Relaxed structures: ZrPtGe

Biaxial strain was applied to ZrPtGe in the (001) plane. Positive strain is tensile. Indices refer to the conventional cell of the ordered crystal (F-43m). The atoms and the rest of the lattice relaxed, so that the only stress is the imposed one.

ZrPtGe (F-43m), relaxed in r2SCAN-L (VASP):
{"group": "F-43m", "cell": {"a": 6.194}, "sites": [["Ge", "4b", 0, 0, 0.5], ["Pt", "4c", 0.25, 0.25, 0.25], ["Zr", "4a", 0, 0, 0]]}

ZrPtGe (F-43m), -1.5% biaxial strain in the (001) plane, relaxed in r2SCAN (VASP):
{"group": "I-4m2", "cell": {"a": 4.298, "c": 6.276}, "sites": [["Ge", "2b", 0, 0, 0.5], ["Pt", "2d", 0, 0.5, 0.75], ["Zr", "2a", 0, 0, 0]]}

ZrPtGe (F-43m), -1.5% biaxial strain in the (001) plane, relaxed in PBEsol (Quantum ESPRESSO):
{"group": "I-4m2", "cell": {"a": 4.268, "c": 6.236}, "sites": [["Ge", "2b", 0, 0, 0.5], ["Pt", "2d", 0, 0.5, 0.75], ["Zr", "2a", 0, 0, 0]]}

ZrPtGe (F-43m), -1.5% biaxial strain in the (001) plane, relaxed in r2SCAN-L (VASP):
{"group": "I-4m2", "cell": {"a": 4.314, "c": 6.311}, "sites": [["Ge", "2b", 0, 0, 0.5], ["Pt", "2d", 0, 0.5, 0.75], ["Zr", "2a", 0, 0, 0]]}

ZrPtGe (F-43m), -3% biaxial strain in the (001) plane, relaxed in r2SCAN (VASP):
{"group": "I-4m2", "cell": {"a": 4.232, "c": 6.391}, "sites": [["Ge", "2b", 0, 0, 0.5], ["Pt", "2d", 0, 0.5, 0.75], ["Zr", "2a", 0, 0, 0]]}

ZrPtGe (F-43m), -3% biaxial strain in the (001) plane, relaxed in PBEsol (Quantum ESPRESSO):
{"group": "I-4m2", "cell": {"a": 4.203, "c": 6.353}, "sites": [["Ge", "2b", 0, 0, 0.5], ["Pt", "2d", 0, 0.5, 0.75], ["Zr", "2a", 0, 0, 0]]}

ZrPtGe (F-43m), -3% biaxial strain in the (001) plane, relaxed in r2SCAN-L (VASP):
{"group": "I-4m2", "cell": {"a": 4.248, "c": 6.435}, "sites": [["Ge", "2b", 0, 0, 0.5], ["Pt", "2d", 0, 0.5, 0.75], ["Zr", "2a", 0, 0, 0]]}

ZrPtGe (F-43m), -4.5% biaxial strain in the (001) plane, relaxed in r2SCAN (VASP):
{"group": "I-4m2", "cell": {"a": 4.167, "c": 6.514}, "sites": [["Ge", "2b", 0, 0, 0.5], ["Pt", "2d", 0, 0.5, 0.75], ["Zr", "2a", 0, 0, 0]]}

ZrPtGe (F-43m), -4.5% biaxial strain in the (001) plane, relaxed in PBEsol (Quantum ESPRESSO):
{"group": "I-4m2", "cell": {"a": 4.138, "c": 6.479}, "sites": [["Ge", "2b", 0, 0, 0.5], ["Pt", "2d", 0, 0.5, 0.75], ["Zr", "2a", 0, 0, 0]]}

ZrPtGe (F-43m), -4.5% biaxial strain in the (001) plane, relaxed in r2SCAN-L (VASP):
{"group": "I-4m2", "cell": {"a": 4.182, "c": 6.565}, "sites": [["Ge", "2b", 0, 0, 0.5], ["Pt", "2d", 0, 0.5, 0.75], ["Zr", "2a", 0, 0, 0]]}

ZrPtGe (F-43m), -4.5% biaxial strain in the (001) plane, other dimensions held, relaxed in r2SCAN (VASP):
{"group": "I-4m2", "cell": {"a": 4.167, "c": 6.17}, "sites": [["Ge", "2b", 0, 0, 0.5], ["Pt", "2d", 0, 0.5, 0.75], ["Zr", "2a", 0, 0, 0]]}

ZrPtGe (F-43m), -4.5% biaxial strain in the (001) plane, other dimensions held, relaxed in PBEsol (Quantum ESPRESSO):
{"group": "I-4m2", "cell": {"a": 4.138, "c": 6.128}, "sites": [["Ge", "2b", 0, 0, 0.5], ["Pt", "2d", 0, 0.5, 0.75], ["Zr", "2a", 0, 0, 0]]}

ZrPtGe (F-43m), -4.5% biaxial strain in the (001) plane, other dimensions held, relaxed in r2SCAN-L (VASP):
{"group": "I-4m2", "cell": {"a": 4.182, "c": 6.194}, "sites": [["Ge", "2b", 0, 0, 0.5], ["Pt", "2d", 0, 0.5, 0.75], ["Zr", "2a", 0, 0, 0]]}
